Relaxed structures: CuAlPBr

Biaxial strain was applied to a sheet of CuAlPBr in its plane. Positive strain is tensile. Only the atoms relaxed in the strained cells.

A sheet of CuAlPBr, unstable to distortion according to a learned potential, relaxed in PBE (GPAW):
4
Lattice="3.9249 0 0 -1.9624 3.399 0 0 0 16.8833" pbc="T T F"
Br 0 0 6.554
Al 0 2.266 8.028
Cu 1.962 1.133 9.902
P 0 2.266 10.25

A sheet of CuAlPBr, unstable to distortion according to a learned potential, relaxed in LDA (VASP):
4
Lattice="3.6811 0 0 -1.8406 3.1879 0 0 0 16.8833" pbc="T T F"
Br 0 0 6.521
Al 0 2.125 8.123
Cu 1.841 1.063 9.739
P 0 2.125 10.351

A sheet of CuAlPBr, -1% biaxial strain in its plane, relaxed in PBE (GPAW):
4
Lattice="3.8861 0 0 -1.9431 3.3655 0 0 0 16.8833" pbc="T T F"
Br 0 0 6.545
Al 0 2.244 8.043
Cu 1.943 1.122 9.881
P 0 2.244 10.265

A sheet of CuAlPBr, -1% biaxial strain in its plane, relaxed in LDA (VASP):
4
Lattice="3.6426 0 0 -1.8213 3.1546 0 0 0 16.8833" pbc="T T F"
Br 0 0 6.505
Al 0 2.103 8.141
Cu 1.821 1.052 9.717
P 0 2.103 10.371

A sheet of CuAlPBr, -0.5% biaxial strain in its plane, relaxed in PBE (GPAW):
4
Lattice="3.9058 0 0 -1.9529 3.3825 0 0 0 16.8833" pbc="T T F"
Br 0 0 6.549
Al 0 2.255 8.036
Cu 1.953 1.127 9.892
P 0 2.255 10.257

A sheet of CuAlPBr, -0.5% biaxial strain in its plane, relaxed in LDA (VASP):
4
Lattice="3.661 0 0 -1.8305 3.1705 0 0 0 16.8833" pbc="T T F"
Br 0 0 6.512
Al 0 2.114 8.134
Cu 1.831 1.057 9.725
P 0 2.114 10.363

A sheet of CuAlPBr, +0.5% biaxial strain in its plane, relaxed in PBE (GPAW):
4
Lattice="3.945 0 0 -1.9725 3.4165 0 0 0 16.8833" pbc="T T F"
Br 0 0 6.559
Al 0 2.278 8.021
Cu 1.973 1.139 9.912
P 0 2.278 10.242

A sheet of CuAlPBr, +0.5% biaxial strain in its plane, relaxed in LDA (VASP):
4
Lattice="3.6978 0 0 -1.8489 3.2024 0 0 0 16.8833" pbc="T T F"
Br 0 0 6.529
Al 0 2.135 8.114
Cu 1.849 1.067 9.752
P 0 2.135 10.34

A sheet of CuAlPBr, +1% biaxial strain in its plane, relaxed in PBE (GPAW):
4
Lattice="3.9646 0 0 -1.9823 3.4335 0 0 0 16.8833" pbc="T T F"
Br 0 0 6.564
Al 0 2.289 8.013
Cu 1.982 1.144 9.922
P 0 2.289 10.234

A sheet of CuAlPBr, +1% biaxial strain in its plane, relaxed in LDA (VASP):
4
Lattice="3.7162 0 0 -1.8581 3.2183 0 0 0 16.8833" pbc="T T F"
Br 0 0 6.539
Al 0 2.146 8.102
Cu 1.858 1.073 9.767
P 0 2.146 10.326
